Crystal record: Hf2Ti2PdCu (Cmmm)

Hf2Ti2PdCu was built from Hf4PdCu (Cmmm) by making a 1 + 1 superlattice of Hf and Ti (001) planes ({110} on the underlying tetragonal axes).

Method
Structure relaxed by r2SCAN in the program VASP. Also run on that structure: LDA (VASP). Relaxed separately: PBEsol (GPAW) and the machine-learned potential MACE-MPA-0.

Computing times, on virtual CPUs of a shared Intel Xeon server
Method | k-points | One run
r2SCAN (VASP) | 9×9×9 | not given
r2SCAN (GPAW) | 9×9×9 | 10 min on 8 CPUs
PBEsol (GPAW) | 9×9×9 | 2.4 min on 8 CPUs
LDA (VASP) | 9×9×9 | not given
MS-PBEl (VASP) | 9×9×9 | not given
MACE-MPA-0 | n/a | under 1 s on 1 CPU
PBEsol+DMFT (w2dynamics) | 8×8×8 | not given
One run is the wall time to compute the 6-atom cell from scratch, at fixed geometry with those k-points, plus any analysis of its bands, orbitals and charges, which differs between methods. DMFT's k-points and times are for primitive cells, which can have fewer atoms, and one run covers its bands and all the iterations of its loop.

The density of states is a broadened average over interpolated bands, and can be 20% or more from the value at the Fermi level itself.

Structure
The crystal is orthorhombic (Cmmm). Its primitive cell in POSCAR format:
Hf2Ti2PdCu
1.0
0 0 -4.3001
1.6106 -4.0314 0
-5.9843 -0.0534 0
Cu Pd Ti Hf
1 1 2 2
Direct
0.5 0.5 0
0 0 0
0 0.6625 0.325
0 0.3375 0.675
0.5 0.8416 0.6832
0.5 0.1584 0.3168

Properties
Property | Method and value
Formation energy (eV/atom) | r2SCAN gives −0.290, PBEsol gives −0.286, MACE-MPA-0 gives −0.277
Volume per atom (Å³) | r2SCAN gives 17.35, PBEsol gives 17.02, MACE-MPA-0 gives 17.50
Bulk modulus (GPa) | MACE-MPA-0 gives 121
Density of states within 0.4 eV of E_F (states/eV per atom) | r2SCAN gives 0.64, PBEsol gives 0.70, LDA gives 0.73

It has no band gap in r2SCAN. Dynamical mean-field theory (PBEsol+DMFT in w2dynamics; U = 5.1 eV and J = 0.7 eV on Pd d; U = 3.7 eV and J = 0.57 eV on Ti d) describes the paramagnet at 600 K. Such results depend on U and J. The paramagnet is a Fermi liquid. It has a mass enhancement of 1.1 and no large unscreened d moment.

Stability
At 0 K, MACE-MPA-0 finds no imaginary vibration in a supercell of 48 atoms.